Relaxed structures: PtNi3

In PtNi3, one Pt atom in 8 was replaced by Cu, Ir or Au. All runs used one cell of 32 atoms, in which the atoms and the lattice relaxed.

PtNi3 (Pm-3m), spin-polarized, relaxed in r2SCAN+rVV10:
{"group": "Pm-3m", "cell": {"a": 3.61}, "sites": [["Ni", "3c", 0, 0.5, 0.5], ["Pt", "1a", 0, 0, 0]]}

Cu substituting for Pt in PtNi3 (Pm-3m), 1 in 8, spin-polarized, relaxed in r2SCAN:
{"group": "Pm-3m", "cell": {"a": 7.223}, "sites": [["Cu", "1a", 0, 0, 0], ["Ni", "12i", 0, 0.2474, 0.2474], ["Ni", "12j", 0.2498, 0.2498, 0.5], ["Pt", "1b", 0.5, 0.5, 0.5], ["Pt", "3c", 0, 0.5, 0.5], ["Pt", "3d", 0, 0, 0.5]]}

Cu substituting for Pt in PtNi3 (Pm-3m), 1 in 8, spin-polarized, relaxed in PBEsol:
{"group": "Pm-3m", "cell": {"a": 7.173}, "sites": [["Cu", "1a", 0, 0, 0], ["Ni", "12i", 0, 0.2474, 0.2474], ["Ni", "12j", 0.2496, 0.2496, 0.5], ["Pt", "1b", 0.5, 0.5, 0.5], ["Pt", "3c", 0, 0.5, 0.5], ["Pt", "3d", 0, 0, 0.5]]}

Cu substituting for Pt in PtNi3 (Pm-3m), 1 in 8, spin-polarized, relaxed in r2SCAN+rVV10:
{"group": "Pm-3m", "cell": {"a": 7.196}, "sites": [["Cu", "1a", 0, 0, 0], ["Ni", "12i", 0, 0.2473, 0.2473], ["Ni", "12j", 0.2497, 0.2497, 0.5], ["Pt", "1b", 0.5, 0.5, 0.5], ["Pt", "3c", 0, 0.5, 0.5], ["Pt", "3d", 0, 0, 0.5]]}

Ir substituting for Pt in PtNi3 (Pm-3m), 1 in 8, spin-polarized, relaxed in r2SCAN:
{"group": "Pm-3m", "cell": {"a": 7.243}, "sites": [["Ir", "1a", 0, 0, 0], ["Ni", "12i", 0, 0.2485, 0.2485], ["Ni", "12j", 0.2499, 0.2499, 0.5], ["Pt", "1b", 0.5, 0.5, 0.5], ["Pt", "3c", 0, 0.5, 0.5], ["Pt", "3d", 0, 0, 0.5]]}

Ir substituting for Pt in PtNi3 (Pm-3m), 1 in 8, spin-polarized, relaxed in PBEsol:
{"group": "Pm-3m", "cell": {"a": 7.192}, "sites": [["Ir", "1a", 0, 0, 0], ["Ni", "12i", 0, 0.2483, 0.2483], ["Ni", "12j", 0.25, 0.25, 0.5], ["Pt", "1b", 0.5, 0.5, 0.5], ["Pt", "3c", 0, 0.5, 0.5], ["Pt", "3d", 0, 0, 0.5]]}

Ir substituting for Pt in PtNi3 (Pm-3m), 1 in 8, spin-polarized, relaxed in r2SCAN+rVV10:
{"group": "Pm-3m", "cell": {"a": 7.216}, "sites": [["Ir", "1a", 0, 0, 0], ["Ni", "12i", 0, 0.2485, 0.2485], ["Ni", "12j", 0.2499, 0.2499, 0.5], ["Pt", "1b", 0.5, 0.5, 0.5], ["Pt", "3c", 0, 0.5, 0.5], ["Pt", "3d", 0, 0, 0.5]]}

Au substituting for Pt in PtNi3 (Pm-3m), 1 in 8, spin-polarized, relaxed in r2SCAN:
{"group": "Pm-3m", "cell": {"a": 7.261}, "sites": [["Au", "1a", 0, 0, 0], ["Ni", "12i", 0, 0.2524, 0.2524], ["Ni", "12j", 0.2502, 0.2502, 0.5], ["Pt", "1b", 0.5, 0.5, 0.5], ["Pt", "3c", 0, 0.5, 0.5], ["Pt", "3d", 0, 0, 0.5]]}

Au substituting for Pt in PtNi3 (Pm-3m), 1 in 8, spin-polarized, relaxed in PBEsol:
{"group": "Pm-3m", "cell": {"a": 7.209}, "sites": [["Au", "1a", 0, 0, 0], ["Ni", "12i", 0, 0.2523, 0.2523], ["Ni", "12j", 0.2502, 0.2502, 0.5], ["Pt", "1b", 0.5, 0.5, 0.5], ["Pt", "3c", 0, 0.5, 0.5], ["Pt", "3d", 0, 0, 0.5]]}

Au substituting for Pt in PtNi3 (Pm-3m), 1 in 8, spin-polarized, relaxed in r2SCAN+rVV10:
{"group": "Pm-3m", "cell": {"a": 7.233}, "sites": [["Au", "1a", 0, 0, 0], ["Ni", "12i", 0, 0.2523, 0.2523], ["Ni", "12j", 0.2502, 0.2502, 0.5], ["Pt", "1b", 0.5, 0.5, 0.5], ["Pt", "3c", 0, 0.5, 0.5], ["Pt", "3d", 0, 0, 0.5]]}
